Crystal record: Mg3Pd3Zn2 (Immm)

The starting structure is a calculated one from the Alexandria database (agm003328631).

We optimised the atoms and lattice with plane-wave r2SCAN in our DFT code, keeping the symmetry. For comparison we relaxed it with the hybrid HSE06 (our DFT code), PBEsol (our DFT code) and the machine-learned potential PET-MAD-S 1.6.

Computing times, on virtual CPUs of a shared AMD EPYC server
Method | k-points | One run
r2SCAN (our DFT code) | 10×10×10 | 1.9 min on 1 CPU
PBEsol (our DFT code) | 10×10×10 | 82 s on 1 CPU
r2SCAN+rVV10 (our DFT code) | 10×10×10 | 78 s on 1 CPU
mBEEF (VASP) | 10×10×10 | not given
HISS (our DFT code) | 8×8×8 | 56 s on 8 CPUs
HSE06 (our DFT code) | 8×8×8 | 57 s on 8 CPUs
PET-MAD-S 1.6 | n/a | under 1 s on 1 CPU
One run is the wall time to compute the 8-atom cell from scratch, at fixed geometry with those k-points, plus any analysis of its bands, orbitals and charges, which differs between methods.

HSE06 tends to make a metal's bands too wide and its moments too large, so a GGA is often nearer to measurement. The density of states is a broadened average over interpolated bands, and can be 20% or more from the value at the Fermi level itself.

The crystal is orthorhombic (Immm). Its primitive cell in POSCAR format:
Mg3Pd3Zn2
1.0
-3.539 0 0
0 4.1086 0
1.7695 -2.0543 -8.4467
Mg Zn Pd
3 2 3
Direct
0 0 0
0.1245 0.6245 0.249
0.8755 0.3755 0.751
0.7511 0.7511 0.5023
0.2489 0.2489 0.4977
0.5 0.5 0
0.3669 0.8669 0.7338
0.6331 0.1331 0.2662

At 0 K, r2SCAN finds no imaginary vibration at the zone centre.

Property | Method and value
Formation energy (eV/atom) | r2SCAN gives −0.571, HSE06 gives −0.678, PBEsol gives −0.557, PET-MAD-S 1.6 gives −0.577
Volume per atom (Å³) | r2SCAN gives 15.35, HSE06 gives 15.66, PBEsol gives 15.16, PET-MAD-S 1.6 gives 15.41
Bulk modulus (GPa) | PBEsol gives 104, PET-MAD-S 1.6 gives 89
Density of states within 0.4 eV of E_F (states/eV per atom) | r2SCAN gives 0.25, HSE06 gives 0.24, PBEsol gives 0.26
Shear modulus (GPa) | PBEsol gives 45, PET-MAD-S 1.6 gives 35
Debye temperature from elasticity (K) | PBEsol gives 337, PET-MAD-S 1.6 gives 300

It has no band gap in r2SCAN. It has none in HISS or HSE06 either.